Relaxed structures: TaNbC

Biaxial strain was applied to TaNbC in the (11-20) plane. Positive strain is tensile. The atoms and the rest of the lattice relaxed, so that the only stress is the imposed one.

TaNbC (P3m1), -3% biaxial strain in the (11-20) plane, relaxed in PBEsol (Quantum ESPRESSO):
{"group": "Cm", "cell": {"a": 5.21, "b": 3.168, "c": 4.786, "beta": 90.0}, "sites": [["C", "2a", 0.0001, 0, 0.9993], ["Nb", "2a", 0.3338, 0, 0.2547], ["Ta", "2a", 0.1662, 0.5, 0.7461]]}

TaNbC (P3m1), -1.5% biaxial strain in the (11-20) plane, relaxed in PBEsol (Quantum ESPRESSO):
{"group": "Cm", "cell": {"a": 5.291, "b": 3.133, "c": 4.86, "beta": 90.0}, "sites": [["C", "2a", 0, 0, 0.9991], ["Nb", "2a", 0.3336, 0, 0.2535], ["Ta", "2a", 0.1664, 0.5, 0.7475]]}

TaNbC (P3m1), +1.5% biaxial strain in the (11-20) plane, relaxed in PBEsol (Quantum ESPRESSO):
{"group": "Cm", "cell": {"a": 5.452, "b": 3.072, "c": 5.008, "beta": 90.0}, "sites": [["C", "2a", 0, 0, 0.0013], ["Nb", "2a", 0.1669, 0.5, 0.7493], ["Ta", "2a", 0.333, 0, 0.2495]]}

TaNbC (P3m1), +3% biaxial strain in the (11-20) plane, relaxed in PBEsol (Quantum ESPRESSO):
{"group": "Cm", "cell": {"a": 5.532, "b": 3.047, "c": 5.082, "beta": 90.0}, "sites": [["C", "2a", 0.0001, 0, 0.0014], ["Nb", "2a", 0.167, 0.5, 0.7509], ["Ta", "2a", 0.3329, 0, 0.2477]]}

TaNbC (P3m1), +3% biaxial strain in the (11-20) plane, other dimensions held, relaxed in PBEsol (Quantum ESPRESSO):
{"group": "Cm", "cell": {"a": 5.532, "b": 3.101, "c": 5.082, "beta": 90.0}, "sites": [["C", "2a", 0.0001, 0, 0.0016], ["Nb", "2a", 0.1668, 0.5, 0.7519], ["Ta", "2a", 0.3331, 0, 0.2465]]}
